Relaxed structures: CrMnIrSi

In CrMnIrSi, one Si atom in 8 was replaced by Ni, As or Sn. All runs used one cell of 32 atoms, in which the atoms and the lattice relaxed.

CrMnIrSi (F-43m), spin-polarized, relaxed in r2SCAN:
{"group": "F-43m", "cell": {"a": 6.045}, "sites": [["Cr", "4a", 0, 0, 0], ["Ir", "4b", 0, 0, 0.5], ["Mn", "4d", 0.25, 0.25, 0.75], ["Si", "4c", 0.25, 0.25, 0.25]]}

CrMnIrSi (F-43m), spin-polarized, relaxed in r2SCAN+rVV10:
{"group": "F-43m", "cell": {"a": 6.028}, "sites": [["Cr", "4a", 0, 0, 0], ["Ir", "4b", 0, 0, 0.5], ["Mn", "4d", 0.25, 0.25, 0.75], ["Si", "4c", 0.25, 0.25, 0.25]]}

Ni substituting for Si in CrMnIrSi (F-43m), 1 in 8, spin-polarized, relaxed in r2SCAN:
{"group": "F-43m", "cell": {"a": 12.026}, "sites": [["Cr", "16e", 0.1231, 0.1231, 0.1231], ["Cr", "16e", 0.1244, 0.1244, 0.6244], ["Ir", "16e", 0.1248, 0.1248, 0.3752], ["Ir", "16e", 0.1307, 0.1307, 0.8693], ["Mn", "4c", 0.25, 0.25, 0.25], ["Mn", "4d", 0.25, 0.25, 0.75], ["Mn", "24f", 0, 0, 0.2458], ["Ni", "4a", 0, 0, 0], ["Si", "4b", 0, 0, 0.5], ["Si", "24g", 0.0003, 0.25, 0.25]]}

Ni substituting for Si in CrMnIrSi (F-43m), 1 in 8, spin-polarized, relaxed in PBEsol (doubtful):
{"group": "F-43m", "cell": {"a": 11.62}, "sites": [["Cr", "16e", 0.1241, 0.1241, 0.6241], ["Cr", "16e", 0.125, 0.125, 0.125], ["Ir", "16e", 0.1237, 0.1237, 0.3763], ["Ir", "16e", 0.1284, 0.1284, 0.8716], ["Mn", "4c", 0.25, 0.25, 0.25], ["Mn", "4d", 0.25, 0.25, 0.75], ["Mn", "24f", 0, 0, 0.2449], ["Ni", "4a", 0, 0, 0], ["Si", "4b", 0, 0, 0.5], ["Si", "24g", 0.0008, 0.25, 0.25]]}

Ni substituting for Si in CrMnIrSi (F-43m), 1 in 8, spin-polarized, relaxed in r2SCAN+rVV10:
{"group": "F-43m", "cell": {"a": 11.992}, "sites": [["Cr", "16e", 0.1229, 0.1229, 0.1229], ["Cr", "16e", 0.1246, 0.1246, 0.6246], ["Ir", "16e", 0.1248, 0.1248, 0.3752], ["Ir", "16e", 0.1307, 0.1307, 0.8693], ["Mn", "4c", 0.25, 0.25, 0.25], ["Mn", "4d", 0.25, 0.25, 0.75], ["Mn", "24f", 0, 0, 0.2458], ["Ni", "4a", 0, 0, 0], ["Si", "4b", 0, 0, 0.5], ["Si", "24g", 0.0005, 0.25, 0.25]]}

As substituting for Si in CrMnIrSi (F-43m), 1 in 8, spin-polarized, relaxed in r2SCAN:
{"group": "F-43m", "cell": {"a": 12.133}, "sites": [["As", "4a", 0, 0, 0], ["Cr", "16e", 0.1255, 0.1255, 0.1255], ["Cr", "16e", 0.1256, 0.1256, 0.6256], ["Ir", "16e", 0.1249, 0.1249, 0.3751], ["Ir", "16e", 0.1275, 0.1275, 0.8725], ["Mn", "4c", 0.25, 0.25, 0.25], ["Mn", "4d", 0.25, 0.25, 0.75], ["Mn", "24f", 0, 0, 0.2519], ["Si", "4b", 0, 0, 0.5], ["Si", "24g", 0.0007, 0.25, 0.25]]}

As substituting for Si in CrMnIrSi (F-43m), 1 in 8, spin-polarized, relaxed in PBEsol (doubtful):
{"group": "F-43m", "cell": {"a": 11.627}, "sites": [["As", "4a", 0, 0, 0], ["Cr", "16e", 0.1243, 0.1243, 0.1243], ["Cr", "16e", 0.1244, 0.1244, 0.6244], ["Ir", "16e", 0.1255, 0.1255, 0.3745], ["Ir", "16e", 0.1272, 0.1272, 0.8728], ["Mn", "4c", 0.25, 0.25, 0.25], ["Mn", "4d", 0.25, 0.25, 0.75], ["Mn", "24f", 0, 0, 0.2514], ["Si", "4b", 0, 0, 0.5], ["Si", "24g", 0.0007, 0.25, 0.25]]}

As substituting for Si in CrMnIrSi (F-43m), 1 in 8, spin-polarized, relaxed in r2SCAN+rVV10:
{"group": "F-43m", "cell": {"a": 12.097}, "sites": [["As", "4a", 0, 0, 0], ["Cr", "16e", 0.1255, 0.1255, 0.6255], ["Cr", "16e", 0.1255, 0.1255, 0.1255], ["Ir", "16e", 0.1249, 0.1249, 0.3751], ["Ir", "16e", 0.1274, 0.1274, 0.8726], ["Mn", "4c", 0.25, 0.25, 0.25], ["Mn", "4d", 0.25, 0.25, 0.75], ["Mn", "24f", 0, 0, 0.2517], ["Si", "4b", 0, 0, 0.5], ["Si", "24g", 0.0005, 0.25, 0.25]]}

Sn substituting for Si in CrMnIrSi (F-43m), 1 in 8, spin-polarized, relaxed in r2SCAN:
{"group": "F-43m", "cell": {"a": 12.172}, "sites": [["Cr", "16e", 0.1245, 0.1245, 0.6245], ["Cr", "16e", 0.1297, 0.1297, 0.1297], ["Ir", "16e", 0.1248, 0.1248, 0.3752], ["Ir", "16e", 0.1299, 0.1299, 0.8701], ["Mn", "4c", 0.25, 0.25, 0.25], ["Mn", "4d", 0.25, 0.25, 0.75], ["Mn", "24f", 0, 0, 0.2495], ["Si", "4b", 0, 0, 0.5], ["Si", "24g", 0.0017, 0.25, 0.75], ["Sn", "4a", 0, 0, 0]]}

Sn substituting for Si in CrMnIrSi (F-43m), 1 in 8, spin-polarized, relaxed in PBEsol (doubtful):
{"group": "F-43m", "cell": {"a": 11.698}, "sites": [["Cr", "16e", 0.1243, 0.1243, 0.6243], ["Cr", "16e", 0.1289, 0.1289, 0.1289], ["Ir", "16e", 0.1244, 0.1244, 0.3756], ["Ir", "16e", 0.1298, 0.1298, 0.8702], ["Mn", "4c", 0.25, 0.25, 0.25], ["Mn", "4d", 0.25, 0.25, 0.75], ["Mn", "24f", 0, 0, 0.2506], ["Si", "4b", 0, 0, 0.5], ["Si", "24g", 0.0009, 0.25, 0.25], ["Sn", "4a", 0, 0, 0]]}

Sn substituting for Si in CrMnIrSi (F-43m), 1 in 8, spin-polarized, relaxed in r2SCAN+rVV10:
{"group": "F-43m", "cell": {"a": 12.137}, "sites": [["Cr", "16e", 0.1244, 0.1244, 0.6244], ["Cr", "16e", 0.1297, 0.1297, 0.1297], ["Ir", "16e", 0.1248, 0.1248, 0.3752], ["Ir", "16e", 0.1298, 0.1298, 0.8702], ["Mn", "4c", 0.25, 0.25, 0.25], ["Mn", "4d", 0.25, 0.25, 0.75], ["Mn", "24f", 0, 0, 0.2494], ["Si", "4b", 0, 0, 0.5], ["Si", "24g", 0.0017, 0.25, 0.75], ["Sn", "4a", 0, 0, 0]]}
